Relaxed structures: WMo3Se2Te6

A uniaxial stress strained WMo3Se2Te6 along [0001]. Positive strain is tensile. The atoms and the rest of the lattice relaxed, so that the only stress is the imposed one.

WMo3Se2Te6 (P3m1), -1.5% uniaxial strain along [0001], relaxed in rVV10:
{"group": "P3m1", "cell": {"a": 3.54, "c": 27.547}, "sites": [["Mo", "1a", 0, 0, 0.3715], ["Mo", "1c", "2/3", "1/3", 0.1139], ["Mo", "1c", "2/3", "1/3", 0.6284], ["Se", "1a", 0, 0, 0.0555], ["Se", "1c", "2/3", "1/3", 0.9449], ["Te", "1a", 0, 0, 0.1812], ["Te", "1a", 0, 0, 0.5615], ["Te", "1a", 0, 0, 0.6953], ["Te", "1c", "2/3", "1/3", 0.3046], ["Te", "1c", "2/3", "1/3", 0.4384], ["Te", "1c", "2/3", "1/3", 0.8187], ["W", "1a", 0, 0, 0.8862]]}

WMo3Se2Te6 (P3m1), -0.75% uniaxial strain along [0001], relaxed in rVV10:
{"group": "P3m1", "cell": {"a": 3.538, "c": 27.757}, "sites": [["Mo", "1a", 0, 0, 0.3715], ["Mo", "1c", "2/3", "1/3", 0.1139], ["Mo", "1c", "2/3", "1/3", 0.6284], ["Se", "1a", 0, 0, 0.0558], ["Se", "1c", "2/3", "1/3", 0.9445], ["Te", "1a", 0, 0, 0.1808], ["Te", "1a", 0, 0, 0.5619], ["Te", "1a", 0, 0, 0.6949], ["Te", "1c", "2/3", "1/3", 0.305], ["Te", "1c", "2/3", "1/3", 0.438], ["Te", "1c", "2/3", "1/3", 0.8191], ["W", "1a", 0, 0, 0.8862]]}

WMo3Se2Te6 (P3m1), +0.75% uniaxial strain along [0001], relaxed in rVV10:
{"group": "P3m1", "cell": {"a": 3.533, "c": 28.176}, "sites": [["Mo", "1a", 0, 0, 0.3715], ["Mo", "1c", "2/3", "1/3", 0.1138], ["Mo", "1c", "2/3", "1/3", 0.6284], ["Se", "1a", 0, 0, 0.0564], ["Se", "1c", "2/3", "1/3", 0.9439], ["Te", "1a", 0, 0, 0.1799], ["Te", "1a", 0, 0, 0.5627], ["Te", "1a", 0, 0, 0.6941], ["Te", "1c", "2/3", "1/3", 0.3058], ["Te", "1c", "2/3", "1/3", 0.4372], ["Te", "1c", "2/3", "1/3", 0.82], ["W", "1a", 0, 0, 0.8863]]}

WMo3Se2Te6 (P3m1), +1.5% uniaxial strain along [0001], relaxed in rVV10:
{"group": "P3m1", "cell": {"a": 3.531, "c": 28.386}, "sites": [["Mo", "1a", 0, 0, 0.3715], ["Mo", "1c", "2/3", "1/3", 0.1137], ["Mo", "1c", "2/3", "1/3", 0.6284], ["Se", "1a", 0, 0, 0.0568], ["Se", "1c", "2/3", "1/3", 0.9435], ["Te", "1a", 0, 0, 0.1794], ["Te", "1a", 0, 0, 0.5632], ["Te", "1a", 0, 0, 0.6937], ["Te", "1c", "2/3", "1/3", 0.3062], ["Te", "1c", "2/3", "1/3", 0.4368], ["Te", "1c", "2/3", "1/3", 0.8205], ["W", "1a", 0, 0, 0.8863]]}

WMo3Se2Te6 (P3m1), +1.5% uniaxial strain along [0001], other dimensions held, relaxed in rVV10:
{"group": "P3m1", "cell": {"a": 3.535, "c": 28.386}, "sites": [["Mo", "1a", 0, 0, 0.3715], ["Mo", "1c", "2/3", "1/3", 0.1138], ["Mo", "1c", "2/3", "1/3", 0.6285], ["Se", "1a", 0, 0, 0.0569], ["Se", "1c", "2/3", "1/3", 0.9434], ["Te", "1a", 0, 0, 0.1794], ["Te", "1a", 0, 0, 0.5632], ["Te", "1a", 0, 0, 0.6937], ["Te", "1c", "2/3", "1/3", 0.3062], ["Te", "1c", "2/3", "1/3", 0.4367], ["Te", "1c", "2/3", "1/3", 0.8205], ["W", "1a", 0, 0, 0.8863]]}
